Relaxed structures: Fe3Pt2PdNi2

In Fe3Pt2PdNi2, every Fe atom was replaced by Mn or Co. Each began in the structure of Fe3Pt2PdNi2, and the atoms and the lattice relaxed within its symmetry.

Mn3Pt2PdNi2 (Pmmm), spin-polarized, relaxed in PBEsol (VASP):
{"group": "Pmmm", "cell": {"a": 3.573, "b": 3.821, "c": 7.704}, "sites": [["Mn", "1d", 0.5, 0, 0.5], ["Mn", "2t", 0.5, 0.5, 0.245], ["Ni", "1b", 0.5, 0, 0], ["Ni", "1g", 0, 0.5, 0.5], ["Pd", "1e", 0, 0.5, 0], ["Pt", "2q", 0, 0, 0.2544]]}
